Crystal record: AlB2N2P (Amm2)

The starting structure is that of BN (P6_3/mmc), with 1/3 of the B replaced by Al and 1/3 of the N replaced by P in one ordered arrangement.

How was it computed?
r2SCAN+rVV10: meta-GGA DFT (our DFT code), gave the structure
PBE0: hybrid DFT (our DFT code), at the r2SCAN+rVV10 geometry
rVV10: plane-wave DFT (our DFT code), relaxed for itself
mBJ: DFT with a model potential (VASP), at the r2SCAN+rVV10 geometry

Computing times, on virtual CPUs of a shared Intel Xeon (Granite Rapids) server
Method | k-points | One run
r2SCAN+rVV10 (our DFT code) | 9×9×4 | 2 min on 2 CPUs
r2SCAN+rVV10 (VASP) | 9×9×4 | not given
rVV10 (our DFT code) | 9×9×4 | 1.9 min on 1 CPU
mBJ (VASP) | 9×9×4 | not given
PBE0 (our DFT code) | 5×5×2 | 3.1 min on 1 CPU
One run is the wall time to compute the 12-atom cell from scratch, at fixed geometry with those k-points, plus any analysis of its bands, orbitals and charges, which differs between methods.

A machine-learned potential finds that this structure, once disturbed, distorts and gains at least 139 meV per atom. The formation energy's elemental references include orthorhombic P.

What does the calculation predict?
Property | r2SCAN+rVV10 | PBE0 | rVV10 | mBJ
Band gap (eV) | 1.11 | 2.17 | 1.01 | 1.57
Formation energy (eV/atom) | −0.542 | n/a | −0.514 | n/a
Volume per atom (Å³) | 12.88 | n/a | 13.33 | n/a
Harmonic-mean electron mass (m_e) | 0.390 | n/a | 0.420 | 0.509

In r2SCAN+rVV10 the gap is nearly direct; the valence edge is mainly P p; the conduction edge is mainly B p.

Where are the atoms?
The crystal is orthorhombic (Amm2). Its primitive cell in POSCAR format:
AlB2N2P
1.0
0 2.9168 0
0 -1.4584 -7.8255
-6.7735 0 0
B N Al P
4 4 2 2
Direct
0.0228 0.0457 0
0.2972 0.5944 0.5
0.3334 0.6668 0
0.6606 0.3212 0.5
0.793 0.5859 0
0.2051 0.4102 0.5
0.1141 0.2283 0
0.5707 0.1415 0.5
0.0076 0.0153 0.5
0.6768 0.3535 0
0.4542 0.9084 0
0.8644 0.7289 0.5